Relaxed structures: PbSiCSn

A uniaxial stress strained PbSiCSn along [010]. Positive strain is tensile. Indices refer to the conventional cell of the ordered crystal (Pmm2). The atoms and the rest of the lattice relaxed, so that the only stress is the imposed one.

PbSiCSn (Pmm2), unstable to distortion according to a learned potential, relaxed in rev-vdW-DF2 (VASP):
{"group": "Pmm2", "cell": {"a": 3.13, "b": 3.412, "c": 8.494}, "sites": [["C", "1b", 0, 0.5, 0.7068], ["Pb", "1c", 0.5, 0, 0.315], ["Si", "1d", 0.5, 0.5, 0.5939], ["Sn", "1a", 0, 0, 0.8842]]}

PbSiCSn (Pmm2), -2% uniaxial strain along [010], relaxed in rev-vdW-DF2 (VASP):
{"group": "Pmm2", "cell": {"a": 3.127, "b": 3.344, "c": 8.547}, "sites": [["C", "1b", 0, 0.5, 0.7063], ["Pb", "1c", 0.5, 0, 0.3141], ["Si", "1d", 0.5, 0.5, 0.5944], ["Sn", "1a", 0, 0, 0.8851]]}

PbSiCSn (Pmm2), -1% uniaxial strain along [010], relaxed in rev-vdW-DF2 (VASP):
{"group": "Pmm2", "cell": {"a": 3.128, "b": 3.378, "c": 8.521}, "sites": [["C", "1b", 0, 0.5, 0.7066], ["Pb", "1c", 0.5, 0, 0.3146], ["Si", "1d", 0.5, 0.5, 0.5942], ["Sn", "1a", 0, 0, 0.8846]]}

PbSiCSn (Pmm2), +1% uniaxial strain along [010], relaxed in rev-vdW-DF2 (VASP):
{"group": "Pmm2", "cell": {"a": 3.131, "b": 3.446, "c": 8.464}, "sites": [["C", "1b", 0, 0.5, 0.7071], ["Pb", "1c", 0.5, 0, 0.3154], ["Si", "1d", 0.5, 0.5, 0.5937], ["Sn", "1a", 0, 0, 0.8838]]}

PbSiCSn (Pmm2), +2% uniaxial strain along [010], relaxed in rev-vdW-DF2 (VASP):
{"group": "Pmm2", "cell": {"a": 3.131, "b": 3.48, "c": 8.435}, "sites": [["C", "1b", 0, 0.5, 0.7074], ["Pb", "1c", 0.5, 0, 0.3158], ["Si", "1d", 0.5, 0.5, 0.5934], ["Sn", "1a", 0, 0, 0.8834]]}

PbSiCSn (Pmm2), +2% uniaxial strain along [010], other dimensions held, relaxed in rev-vdW-DF2 (VASP):
{"group": "Pmm2", "cell": {"a": 3.13, "b": 3.48, "c": 8.493}, "sites": [["C", "1b", 0, 0.5, 0.7069], ["Pb", "1c", 0.5, 0, 0.3177], ["Si", "1d", 0.5, 0.5, 0.5936], ["Sn", "1a", 0, 0, 0.8819]]}
